Relaxed structures: OsB2

In OsB2, one Os atom in 8 was replaced by Mn or Pt. All runs used one cell of 24 atoms, in which the atoms and the lattice relaxed.

OsB2 (Pmmn), relaxed in PBEsol (VASP):
{"group": "Pmmn", "origin": 2, "cell": {"a": 2.868, "b": 4.675, "c": 4.07}, "sites": [["B", "4e", 0.25, 0.0557, 0.6385], ["Os", "2a", 0.25, 0.25, 0.1539]]}

Mn substituting for Os in OsB2 (Pmmn), 1 in 8, relaxed in PBEsol (VASP):
{"group": "Fmm2", "cell": {"a": 9.273, "b": 11.426, "c": 8.072}, "sites": [["B", "8d", 0.0947, 0, 0.3249], ["B", "8d", 0.0962, 0, 0.8112], ["B", "16e", 0.0984, 0.2497, 0.8181], ["B", "16e", 0.1497, 0.1209, 0.6804], ["B", "16e", 0.1524, 0.1244, 0.1817], ["Mn", "4a", 0, 0, 0.5805], ["Os", "4a", 0, 0, 0.0746], ["Os", "8c", 0, 0.2484, 0.5753], ["Os", "16e", 0.2491, 0.1246, 0.4254]]}

Pt substituting for Os in OsB2 (Pmmn), 1 in 8, relaxed in PBEsol (VASP):
{"group": "Fmm2", "cell": {"a": 9.393, "b": 11.536, "c": 8.141}, "sites": [["B", "8d", 0.0971, 0, 0.3194], ["B", "8d", 0.0976, 0, 0.8242], ["B", "16e", 0.0969, 0.2499, 0.3191], ["B", "16e", 0.1537, 0.1242, 0.1808], ["B", "16e", 0.1549, 0.1283, 0.6795], ["Os", "4a", 0, 0, 0.0781], ["Os", "8c", 0, 0.2466, 0.0765], ["Os", "16e", 0.249, 0.1256, 0.9212], ["Pt", "4a", 0, 0, 0.5793]]}
